Crystal record: CdSc3Ag2 (P4/mmm)

CdSc3Ag2 was built from MgSc3Pd2 (P4/mmm) by replacing Pd by Ag, then replacing Mg by Cd.

Structure relaxed by r2SCAN in our DFT code. Also run on that structure: LDA+SOC (GPAW). Relaxed separately: the hybrid HSE06 (our DFT code) and PBEsol (our DFT code).

Computing times, on virtual CPUs of a shared AMD EPYC server
Method | k-points | One run
r2SCAN (our DFT code) | 11×11×4 | 51 s on 1 CPU
r2SCAN (VASP) | 11×11×4 | not given
PBEsol (our DFT code) | 11×11×4 | 36 s on 1 CPU
LDA+SOC (GPAW) | 11×11×4 | not given
OFR2 (VASP) | 11×11×4 | not given
TPSS (VASP) | 11×11×4 | not given
HSE06 (our DFT code) | 9×9×3 | 38 s on 4 CPUs
One run is the wall time to compute the 6-atom cell from scratch, at fixed geometry with those k-points, plus any analysis of its bands, orbitals and charges, which differs between methods.

HSE06 tends to make a metal's bands too wide and its moments too large, so a GGA is often nearer to measurement. The density of states is a broadened average over interpolated bands, and can be 20% or more from the value at the Fermi level itself.

The crystal is tetragonal (P4/mmm). Its primitive cell in POSCAR format:
CdSc3Ag2
1.0
3.4272 0 0
0 3.4272 0
0 0 10.5028
Cd Sc Ag
1 3 2
Direct
0.5 0.5 0.5
0 0 0
0 0 0.3236
0 0 0.6764
0.5 0.5 0.1649
0.5 0.5 0.8351

Property | r2SCAN | HSE06 | PBEsol | LDA+SOC
Formation energy (eV/atom) | −0.305 | −0.308 | −0.312 | n/a
Volume per atom (Å³) | 20.56 | 20.85 | 19.96 | n/a
Bulk modulus (GPa) | n/a | 78 | 86 | n/a
Density of states at E_F (states/eV per atom) | 0.69 | 0.52 | 0.89 | 0.95
Highest phonon at Γ (cm⁻¹) | 215 | n/a | 216 | n/a

It has no band gap in r2SCAN, and the states at the Fermi level are mainly Sc d. It has none in HSE06 either.

At 0 K, r2SCAN finds no imaginary vibration at the zone centre.